Relaxed structures: CdHg2Zn2Se5

Films of CdHg2Zn2Se5 with (100) faces were cut to different thicknesses. Each has the bulk's composition, and bare surfaces. Indices refer to the conventional cell of the ordered crystal (I-4m2). The in-plane lattice was held at the bulk's, and all atoms relaxed.

CdHg2Zn2Se5 (I-4m2), relaxed in r2SCAN+D4:
{"group": "I-4m2", "cell": {"a": 4.176, "c": 30.048}, "sites": [["Cd", "2b", 0, 0, 0.5], ["Hg", "4e", 0, 0, 0.1075], ["Se", "2c", 0, 0.5, 0.25], ["Se", "4f", 0, 0.5, 0.0531], ["Se", "4f", 0, 0.5, 0.662], ["Zn", "4e", 0, 0, 0.2943]]}

The (100) surface of CdHg2Zn2Se5 (I-4m2), 4.2 Å film, relaxed in HSE06:
20
Lattice="4.2136 0 0 0 30.0976 0 0 0 15.0845" pbc="T T F"
Se 0 1.325 6.176
Se 0 13.279 6.249
Se 0 25.163 6.236
Se 0 19.546 6.319
Se 0 7.339 6.504
Zn 2.107 24.22 7.064
Cd 2.107 0.194 7.174
Hg 2.107 12.104 7.224
Zn 2.107 6.369 7.291
Hg 2.107 18.374 7.303
Hg 0 3.325 7.781
Zn 0 21.418 7.794
Cd 0 15.243 7.91
Hg 0 27.153 7.86
Zn 0 9.171 8.021
Se 2.107 22.388 8.58
Se 2.107 4.498 8.766
Se 2.107 10.114 8.849
Se 2.107 28.328 8.836
Se 2.107 16.374 8.909

The (100) surface of CdHg2Zn2Se5 (I-4m2), 4.2 Å film, relaxed in PBEsol:
20
Lattice="4.1689 0 0 0 29.8668 0 0 0 15.0845" pbc="T T F"
Se 0 1.307 6.182
Se 0 13.163 6.238
Se 0 24.95 6.216
Se 0 19.426 6.323
Se 0 7.297 6.483
Zn 2.084 24.03 7.073
Cd 2.084 0.185 7.202
Hg 2.084 11.993 7.246
Zn 2.084 6.341 7.288
Hg 2.084 18.241 7.317
Hg 0 3.308 7.768
Zn 0 21.274 7.796
Hg 0 26.927 7.838
Cd 0 15.118 7.883
Zn 0 9.096 8.011
Se 2.084 22.231 8.602
Se 2.084 4.493 8.762
Se 2.084 28.097 8.846
Se 2.084 10.016 8.868
Se 2.084 16.241 8.902

The (100) surface of CdHg2Zn2Se5 (I-4m2), 4.2 Å film, relaxed in r2SCAN:
20
Lattice="4.1936 0 0 0 30.1511 0 0 0 15.0845" pbc="T T F"
Se 0 1.325 6.166
Se 0 13.306 6.236
Se 0 25.184 6.236
Se 0 19.606 6.318
Se 0 7.351 6.51
Zn 2.097 24.256 7.074
Cd 2.097 0.197 7.193
Hg 2.097 12.116 7.24
Zn 2.097 6.391 7.3
Hg 2.097 18.412 7.323
Hg 0 3.336 7.761
Zn 0 21.466 7.784
Hg 0 27.192 7.845
Cd 0 15.272 7.892
Zn 0 9.181 8.01
Se 2.097 22.426 8.575
Se 2.097 4.53 8.767
Se 2.097 10.108 8.848
Se 2.097 28.381 8.849
Se 2.097 16.4 8.919

The (100) surface of CdHg2Zn2Se5 (I-4m2), 4.2 Å film, relaxed in r2SCAN+D4:
20
Lattice="4.1763 0 0 0 30.0476 0 0 0 15.0845" pbc="T T F"
Se 0 1.319 6.155
Se 0 13.26 6.223
Se 0 25.101 6.222
Se 0 19.541 6.31
Se 0 7.333 6.501
Zn 2.088 24.173 7.069
Cd 2.088 0.191 7.194
Hg 2.088 12.07 7.24
Zn 2.088 6.369 7.3
Hg 2.088 18.344 7.326
Hg 0 3.321 7.759
Zn 0 21.393 7.784
Hg 0 27.094 7.845
Cd 0 15.215 7.89
Zn 0 9.149 8.015
Se 2.088 22.356 8.583
Se 2.088 4.518 8.775
Se 2.088 10.077 8.863
Se 2.088 16.343 8.929
Se 2.088 28.284 8.861

The (100) surface of CdHg2Zn2Se5 (I-4m2), 6.3 Å film, relaxed in HSE06:
30
Lattice="4.2136 0 0 0 30.0976 0 0 0 17.169" pbc="T T F"
Se 0 1.551 6.236
Se 0 13.454 6.275
Se 0 25.292 6.285
Se 0 7.44 6.439
Se 0 19.895 6.401
Cd 2.107 0.195 6.825
Hg 2.107 12.094 6.891
Hg 2.107 18.502 6.93
Zn 2.107 24.231 6.894
Zn 2.107 6.334 6.96
Hg 0 2.809 8.584
Se 2.107 4.526 8.584
Zn 0 8.67 8.584
Se 2.107 10.083 8.584
Cd 0 14.786 8.584
Se 2.107 16.459 8.584
Zn 0 21.061 8.584
Se 2.107 22.479 8.584
Hg 0 26.644 8.584
Se 2.107 28.352 8.584
Zn 2.107 6.334 10.209
Hg 2.107 18.502 10.239
Cd 2.107 0.195 10.343
Hg 2.107 12.094 10.278
Zn 2.107 24.231 10.274
Se 0 7.44 10.73
Se 0 19.895 10.768
Se 0 1.551 10.933
Se 0 13.454 10.894
Se 0 25.292 10.884

The (100) surface of CdHg2Zn2Se5 (I-4m2), 6.3 Å film, relaxed in PBEsol:
30
Lattice="4.1689 0 0 0 29.8668 0 0 0 17.169" pbc="T T F"
Se 0 1.541 6.231
Se 0 13.36 6.282
Se 0 25.102 6.278
Se 0 7.38 6.449
Se 0 19.784 6.414
Cd 2.084 0.201 6.878
Hg 2.084 12 6.947
Zn 2.084 24.066 6.936
Zn 2.084 6.291 7.013
Hg 2.084 18.384 6.984
Hg 0 2.748 8.584
Se 2.084 4.47 8.584
Zn 0 8.569 8.584
Se 2.084 9.963 8.584
Cd 0 14.652 8.584
Se 2.084 16.317 8.584
Zn 0 20.909 8.584
Se 2.084 22.309 8.584
Hg 0 26.401 8.584
Se 2.084 28.113 8.584
Zn 2.084 6.291 10.156
Hg 2.084 12 10.222
Hg 2.084 18.384 10.185
Zn 2.084 24.066 10.233
Cd 2.084 0.201 10.291
Se 0 7.38 10.72
Se 0 19.784 10.755
Se 0 1.541 10.938
Se 0 13.36 10.887
Se 0 25.102 10.891

The (100) surface of CdHg2Zn2Se5 (I-4m2), 6.3 Å film, relaxed in r2SCAN:
30
Lattice="4.1936 0 0 0 30.1511 0 0 0 17.169" pbc="T T F"
Se 0 1.556 6.221
Se 0 13.481 6.272
Se 0 25.32 6.27
Se 0 7.444 6.448
Se 0 19.977 6.412
Cd 2.097 0.199 6.851
Hg 2.097 12.105 6.924
Zn 2.097 24.282 6.911
Zn 2.097 6.351 6.992
Hg 2.097 18.561 6.965
Hg 0 2.785 8.584
Se 2.097 4.538 8.584
Zn 0 8.659 8.584
Se 2.097 10.062 8.584
Cd 0 14.798 8.584
Se 2.097 16.484 8.584
Zn 0 21.124 8.584
Se 2.097 22.536 8.584
Hg 0 26.649 8.584
Se 2.097 28.391 8.584
Zn 2.097 6.351 10.177
Hg 2.097 12.105 10.245
Hg 2.097 18.561 10.204
Cd 2.097 0.199 10.318
Zn 2.097 24.282 10.258
Se 0 7.444 10.721
Se 0 19.977 10.757
Se 0 1.556 10.948
Se 0 13.481 10.897
Se 0 25.32 10.899

The (100) surface of CdHg2Zn2Se5 (I-4m2), 6.3 Å film, relaxed in r2SCAN+D4:
30
Lattice="4.1763 0 0 0 30.0476 0 0 0 17.169" pbc="T T F"
Se 0 1.556 6.215
Se 0 13.441 6.269
Se 0 25.242 6.263
Se 0 7.419 6.446
Se 0 19.922 6.41
Cd 2.088 0.194 6.851
Hg 2.088 12.058 6.925
Zn 2.088 24.201 6.909
Zn 2.088 6.322 6.992
Hg 2.088 18.499 6.967
Hg 0 2.76 8.584
Se 2.088 4.515 8.584
Zn 0 8.621 8.584
Se 2.088 10.023 8.584
Cd 0 14.742 8.584
Se 2.088 16.429 8.584
Zn 0 21.056 8.584
Se 2.088 22.466 8.584
Hg 0 26.548 8.584
Se 2.088 28.291 8.584
Zn 2.088 6.322 10.177
Hg 2.088 12.058 10.244
Hg 2.088 18.499 10.202
Cd 2.088 0.194 10.318
Zn 2.088 24.201 10.26
Se 0 7.419 10.723
Se 0 19.922 10.759
Se 0 13.441 10.9
Se 0 25.242 10.906
Se 0 1.556 10.954

The (100) surface of CdHg2Zn2Se5 (I-4m2), 8.3 Å film, relaxed in HSE06:
40
Lattice="4.2136 0 0 0 30.0976 0 0 0 19.2534" pbc="T T F"
Se 0 13.411 6.109
Se 0 1.49 6.167
Se 0 25.188 6.281
Se 0 7.467 6.393
Se 0 19.861 6.397
Hg 2.107 12.139 6.925
Cd 2.107 0.25 7.025
Zn 2.107 24.204 7.042
Zn 2.107 6.445 7.051
Hg 2.107 18.526 7.105
Hg 0 3.062 8.229
Cd 0 14.932 8.232
Hg 0 26.812 8.324
Zn 0 8.839 8.413
Zn 0 21.113 8.477
Se 2.107 10.179 8.617
Se 2.107 4.645 8.671
Se 2.107 16.483 8.689
Se 2.107 22.476 8.724
Se 2.107 28.405 8.731
Se 0 7.427 10.53
Se 0 13.356 10.523
Se 0 1.435 10.565
Se 0 19.693 10.583
Se 0 25.228 10.636
Zn 2.107 6.064 10.777
Zn 2.107 23.888 10.84
Hg 2.107 11.763 10.93
Hg 2.107 18.111 11.025
Cd 2.107 29.981 11.021
Hg 0 3.478 12.148
Zn 0 9.155 12.211
Cd 0 15.299 12.228
Zn 0 21.494 12.203
Hg 0 27.188 12.328
Se 2.107 4.813 12.857
Se 2.107 22.516 12.86
Se 2.107 10.139 12.973
Se 2.107 16.539 13.086
Se 2.107 28.46 13.145

The (100) surface of CdHg2Zn2Se5 (I-4m2), 8.3 Å film, relaxed in PBEsol:
40
Lattice="4.1689 0 0 0 29.8668 0 0 0 19.2534" pbc="T T F"
Se 0 13.312 6.117
Se 0 1.48 6.191
Se 0 24.989 6.289
Se 0 7.415 6.417
Se 0 19.732 6.415
Hg 2.084 12.05 6.982
Cd 2.084 0.269 7.101
Zn 2.084 6.414 7.114
Zn 2.084 24.036 7.087
Hg 2.084 18.4 7.166
Cd 0 14.799 8.238
Hg 0 3.031 8.257
Hg 0 26.583 8.343
Zn 0 8.75 8.432
Zn 0 20.956 8.484
Se 2.084 10.076 8.637
Se 2.084 4.618 8.702
Se 2.084 16.343 8.71
Se 2.084 22.302 8.734
Se 2.084 28.179 8.764
Se 0 1.41 10.544
Se 0 7.368 10.519
Se 0 13.246 10.49
Se 0 19.552 10.552
Se 0 25.01 10.617
Zn 2.084 6.023 10.77
Zn 2.084 23.684 10.821
Hg 2.084 11.65 10.911
Hg 2.084 17.964 10.996
Cd 2.084 29.732 11.016
Hg 0 3.466 12.087
Zn 0 21.347 12.14
Zn 0 9.103 12.166
Cd 0 15.202 12.153
Hg 0 26.983 12.271
Se 2.084 4.799 12.838
Se 2.084 22.348 12.837
Se 2.084 10.056 12.965
Se 2.084 16.414 13.063
Se 2.084 28.245 13.137

The (100) surface of CdHg2Zn2Se5 (I-4m2), 8.3 Å film, relaxed in r2SCAN:
40
Lattice="4.1936 0 0 0 30.1511 0 0 0 19.2534" pbc="T T F"
Se 0 13.427 6.089
Se 0 1.48 6.174
Se 0 25.205 6.271
Se 0 7.476 6.416
Se 0 19.922 6.406
Hg 2.097 12.153 6.962
Cd 2.097 0.264 7.1
Zn 2.097 6.475 7.094
Zn 2.097 24.249 7.06
Hg 2.097 18.572 7.16
Hg 0 3.091 8.202
Cd 0 14.954 8.198
Hg 0 26.842 8.307
Zn 0 8.842 8.424
Zn 0 21.17 8.466
Se 2.097 10.169 8.629
Se 2.097 4.679 8.697
Se 2.097 16.5 8.709
Se 2.097 22.522 8.722
Se 2.097 28.445 8.77
Se 0 1.425 10.545
Se 0 7.446 10.531
Se 0 13.369 10.483
Se 0 19.754 10.557
Se 0 25.245 10.624
Zn 2.097 6.094 10.787
Zn 2.097 23.918 10.83
Hg 2.097 11.767 10.946
Hg 2.097 18.166 11.051
Cd 2.097 30.03 11.055
Hg 0 3.496 12.094
Zn 0 9.173 12.194
Cd 0 15.339 12.153
Zn 0 21.55 12.16
Hg 0 27.229 12.292
Se 2.097 4.846 12.847
Se 2.097 22.551 12.838
Se 2.097 10.129 12.982
Se 2.097 16.555 13.08
Se 2.097 28.502 13.165

The (100) surface of CdHg2Zn2Se5 (I-4m2), 8.3 Å film, relaxed in r2SCAN+D4:
40
Lattice="4.1763 0 0 0 30.0476 0 0 0 19.2534" pbc="T T F"
Se 0 13.396 6.089
Se 0 1.463 6.162
Se 0 25.106 6.271
Se 0 7.461 6.402
Se 0 19.855 6.422
Hg 2.088 12.119 6.973
Cd 2.088 0.256 7.112
Zn 2.088 6.459 7.086
Zn 2.088 24.156 7.071
Hg 2.088 18.505 7.191
Hg 0 3.085 8.175
Cd 0 14.907 8.204
Hg 0 26.742 8.302
Zn 0 8.816 8.413
Zn 0 21.097 8.48
Se 2.088 10.138 8.632
Se 2.088 4.665 8.686
Se 2.088 16.443 8.743
Se 2.088 22.444 8.742
Se 2.088 28.339 8.78
Se 0 1.419 10.511
Se 0 7.42 10.511
Se 0 13.315 10.474
Se 0 19.689 10.568
Se 0 25.162 10.621
Zn 2.088 6.073 10.773
Zn 2.088 23.84 10.84
Hg 2.088 11.718 10.951
Cd 2.088 29.931 11.05
Hg 2.088 18.109 11.079
Hg 0 3.481 12.062
Cd 0 15.28 12.142
Zn 0 9.132 12.182
Zn 0 21.482 12.167
Hg 0 27.143 12.281
Se 2.088 4.832 12.832
Se 2.088 22.485 12.852
Se 2.088 10.083 12.983
Se 2.088 16.487 13.091
Se 2.088 28.419 13.164
